Crystal record: Na2BaPtO4 (I-4m2)

This crystal was derived from K2BaPtO4 (I-4m2) by replacing K by Na.

Method
Structure relaxed by r2SCAN in our DFT code. Relaxed separately: PBEsol (our DFT code), the machine-learned potential MACE-MPA-0 and the hybrid HSE06 (our DFT code).

Computing times, on virtual CPUs of a shared AMD EPYC server
Method | k-points | One run
r2SCAN (our DFT code) | 9×9×9 | 95 s on 1 CPU
PBEsol (our DFT code) | 9×9×9 | 64 s on 1 CPU
OFR2 (VASP) | 9×9×9 | not given
r2SCAN+D3(BJ)-ATM (our DFT code) | 9×9×9 | 2.8 min on 1 CPU
HSE03 (our DFT code) | 7×7×7 | 86 s on 4 CPUs
HSE06 (our DFT code) | 7×7×7 | 98 s on 4 CPUs
MACE-MPA-0 | n/a | under 1 s on 1 CPU
One run is the wall time to compute the 8-atom cell from scratch, at fixed geometry with those k-points, plus any analysis of its bands, orbitals and charges, which differs between methods.

The density of states is a broadened average over interpolated bands, and can be 20% or more from the value at the Fermi level itself.

Properties
Formation energy (eV/atom): r2SCAN gives −1.573, PBEsol gives −1.481, MACE-MPA-0 gives −1.564, HSE06 gives −1.365
Volume per atom (Å³): r2SCAN gives 15.25, PBEsol gives 15.02, MACE-MPA-0 gives 16.18, HSE06 gives 15.32
Bulk modulus (GPa): PBEsol gives 66, HSE06 gives 66
Density of states at E_F (states/eV per atom): r2SCAN gives 1.20, PBEsol gives 1.25
Shear modulus (GPa): PBEsol gives 32, HSE06 gives 32
Debye temperature from elasticity (K): PBEsol gives 309, HSE06 gives 310

It has no band gap in r2SCAN, and the states at the Fermi level are mainly O p and Pt d.

Stability
At 0 K, r2SCAN finds no imaginary vibration at the zone centre, though MACE-MPA-0 finds it unstable against strain.

Structure
The crystal is tetragonal (I-4m2). Its primitive cell in POSCAR format:
Na2BaPtO4
1.0
-2.9624 2.9624 3.4763
2.9624 -2.9624 3.4763
2.9624 2.9624 -3.4763
O Na Ba Pt
4 2 1 1
Direct
0.5203 0.4797 0.5
0.9797 0.4797 0.9593
0.9797 0.0203 0.5
0.5203 0.0203 0.0407
0 0 0
0.25 0.75 0.5
0.5 0.5 0
0.75 0.25 0.5